Relaxed structures: TaW2Si6

Films of TaW2Si6 with (001) faces were cut to different thicknesses. Each has the bulk's composition, and bare surfaces. Indices refer to the conventional cell of the ordered crystal (Fmmm). On the tetragonal axes of the simpler crystal in which Ta and W aren't told apart, (001) is of the type {110}. The in-plane lattice was held at the bulk's, and all atoms relaxed.

The (001) surface of TaW2Si6 (Fmmm), 6.9 Å film, relaxed in PBE (GPAW):
9
Lattice="4.5989 0 0 -2.2994 3.9883 0 0 0 17.6192" pbc="T T F"
Si 2.299 1.286 6.415
Si 0 2.702 6.415
W 0 0 6.672
Ta 2.299 0 8.81
Si 0 1.327 8.81
Si 2.299 2.661 8.81
W 0 0 10.947
Si 2.299 1.286 11.204
Si 0 2.702 11.204

The (001) surface of TaW2Si6 (Fmmm), 13.8 Å film, relaxed in PBE (GPAW):
18
Lattice="4.5989 0 0 -2.2994 3.9883 0 0 0 24.5112" pbc="T T F"
Si 2.299 1.29 6.431
Si 0 2.699 6.431
W 0 0 6.669
Ta 2.299 0 8.801
Si 0 1.34 8.799
Si 2.299 2.649 8.799
W 0 0 11.118
Si 2.299 1.335 11.115
Si 0 2.653 11.115
W 2.299 0 13.393
Si 0 1.335 13.396
Si 2.299 2.653 13.396
Ta 0 0 15.71
Si 2.299 1.34 15.712
Si 0 2.649 15.712
W 2.299 0 17.842
Si 0 1.29 18.08
Si 2.299 2.699 18.08

The (001) surface of TaW2Si6 (Fmmm), 20.7 Å film, relaxed in PBE (GPAW):
27
Lattice="4.5989 0 0 -2.2994 3.9883 0 0 0 31.4032" pbc="T T F"
Si 2.299 1.286 6.42
Si 0 2.702 6.42
W 0 0 6.661
Ta 2.299 0 8.798
Si 0 1.335 8.796
Si 2.299 2.653 8.796
W 0 0 11.103
Si 2.299 1.328 11.116
Si 0 2.66 11.116
W 2.299 0 13.377
Si 0 1.325 13.396
Si 2.299 2.663 13.396
Ta 0 0 15.702
Si 2.299 1.326 15.702
Si 0 2.662 15.702
W 2.299 0 18.026
Si 0 1.325 18.007
Si 2.299 2.663 18.007
W 0 0 20.3
Si 2.299 1.328 20.287
Si 0 2.66 20.287
Ta 2.299 0 22.605
Si 0 1.335 22.607
Si 2.299 2.653 22.607
W 0 0 24.742
Si 2.299 1.286 24.983
Si 0 2.702 24.983
